Relaxed structures: SrPtGe3

The amount of Ca in SrPtGe3 was varied, by putting it in place of one Sr atom in cells of 45 and 25 atoms. In each cell the atoms and the lattice relaxed.

SrPtGe3 (I4mm), relaxed in PBEsol (GPAW):
{"group": "I4mm", "cell": {"a": 4.482, "c": 10.095}, "sites": [["Ge", "2a", 0, 0, 0.5979], ["Ge", "4b", 0, 0.5, 0.2441], ["Pt", "2a", 0, 0, 0.3541], ["Sr", "2a", 0, 0, 0.9998]]}

SrPtGe3 (I4mm), relaxed in PBE (CP2K):
{"group": "I4mm", "cell": {"a": 4.582, "c": 10.273}, "sites": [["Ge", "2a", 0, 0, 0.5976], ["Ge", "4b", 0, 0.5, 0.2449], ["Pt", "2a", 0, 0, 0.3539], ["Sr", "2a", 0, 0, 0.9987]]}

Ca substituting for Sr in SrPtGe3 (I4mm), 11.1% Ca, relaxed in PBEsol (GPAW):
{"group": "I4mm", "cell": {"a": 13.414, "c": 10.109}, "sites": [["Ca", "2a", 0, 0, 0.6655], ["Ge", "2a", 0, 0, 0.0709], ["Ge", "4b", 0, 0.5, 0.4226], ["Ge", "8c", 0.1658, 0.1658, 0.5696], ["Ge", "8d", 0, 0.1655, 0.9219], ["Ge", "8d", 0, 0.1665, 0.4235], ["Ge", "8d", 0, 0.3332, 0.0695], ["Ge", "16e", 0.1666, 0.333, 0.9223], ["Pt", "2a", 0, 0, 0.3136], ["Pt", "8c", 0.1661, 0.1661, 0.8116], ["Pt", "8d", 0, 0.3333, 0.3124], ["Sr", "8c", 0.1667, 0.1667, 0.1666], ["Sr", "8d", 0, 0.3332, 0.6666]]}

Ca substituting for Sr in SrPtGe3 (I4mm), 11.1% Ca, relaxed in PBE (CP2K):
{"group": "I4mm", "cell": {"a": 13.708, "c": 10.288}, "sites": [["Ca", "2a", 0, 0, 0.6661], ["Ge", "2a", 0, 0, 0.2624], ["Ge", "4b", 0, 0.5, 0.4115], ["Ge", "8c", 0.1655, 0.1655, 0.7636], ["Ge", "8d", 0, 0.1653, 0.4125], ["Ge", "8d", 0, 0.1664, 0.9105], ["Ge", "8d", 0, 0.3332, 0.2636], ["Ge", "16e", 0.1665, 0.333, 0.4119], ["Pt", "2a", 0, 0, 0.0195], ["Pt", "8c", 0.1661, 0.1661, 0.5216], ["Pt", "8d", 0, 0.3332, 0.0206], ["Sr", "8c", 0.1668, 0.1668, 0.1656], ["Sr", "8d", 0, 0.3332, 0.6655]]}

Ca substituting for Sr in SrPtGe3 (I4mm), 20% Ca, relaxed in PBEsol (GPAW):
{"group": "I4", "cell": {"a": 9.974, "c": 10.12}, "sites": [["Ca", "2a", 0, 0, 0.6017], ["Ge", "2a", 0, 0, 0.1955], ["Ge", "4b", 0, 0.5, 0.3442], ["Ge", "8c", 0.0993, 0.1985, 0.3444], ["Ge", "8c", 0.0994, 0.7017, 0.6971], ["Ge", "8c", 0.1002, 0.2003, 0.8433], ["Pt", "2a", 0, 0, 0.9529], ["Pt", "8c", 0.0995, 0.7011, 0.4553], ["Sr", "8c", 0.0998, 0.7, 0.1003]]}

Ca substituting for Sr in SrPtGe3 (I4mm), 20% Ca, relaxed in PBE (CP2K):
{"group": "I4", "cell": {"a": 10.193, "c": 10.298}, "sites": [["Ca", "2a", 0, 0, 0.5997], ["Ge", "2a", 0, 0, 0.1955], ["Ge", "4b", 0, 0.5, 0.3452], ["Ge", "8c", 0.0991, 0.1983, 0.3456], ["Ge", "8c", 0.0992, 0.7021, 0.6969], ["Ge", "8c", 0.1002, 0.2001, 0.8439], ["Pt", "2a", 0, 0, 0.9526], ["Pt", "8c", 0.0996, 0.701, 0.455], ["Sr", "8c", 0.0997, 0.7, 0.099]]}
